SrAg4AsSb (R3m)

The starting structure is that of SrAg4Sb2 (R-3m), with 1/2 of the Sb replaced by As in one ordered arrangement.

PBEsol: plane-wave DFT (VASP), gave the structure
PET-OMAD-S: machine-learned potential, relaxed for itself

Computing times, on virtual CPUs of a shared server
Method | k-points | One run
PBEsol (VASP) | 9×9×9 | 2.7 min on 1 CPU
r2SCAN+rVV10 (VASP) | 9×9×9 | 5.9 min on 4 CPUs
PET-OMAD-S | n/a | under 1 s on 1 CPU
One run is the wall time to compute the 7-atom cell from scratch, at fixed geometry with those k-points, plus any analysis of its bands, orbitals and charges, which differs between methods.

The density of states is a broadened average over interpolated bands, and can be 20% or more from the value at the Fermi level itself.

The crystal is trigonal (R3m). Its primitive cell in extended XYZ format, in Å:
7
Lattice="0 -2.2991 -3.9822 0 2.2991 -3.9822 8.1575 2.2991 -1.3274" pbc="T T T"
As 6.243 2.299 -3.982
Sr 8.028 0 -5.31
Ag 3.581 2.299 -3.982
Ag 4.66 0 -5.31
Ag 2.529 0 -2.655
Ag 5.721 2.299 -6.637
Sb 1.868 0 -5.31

Property | PBEsol | PET-OMAD-S
Formation energy (eV/atom) | −0.314 | −0.310
Volume per atom (Å³) | 21.34 | 21.24
Bulk modulus (GPa) | n/a | 62
Density of states at E_F (states/eV per atom) | 0.15 | n/a

It has no band gap in PBEsol.

At 0 K, PET-OMAD-S finds it unstable, with imaginary vibration in a supercell of 56 atoms (down to 26i cm⁻¹).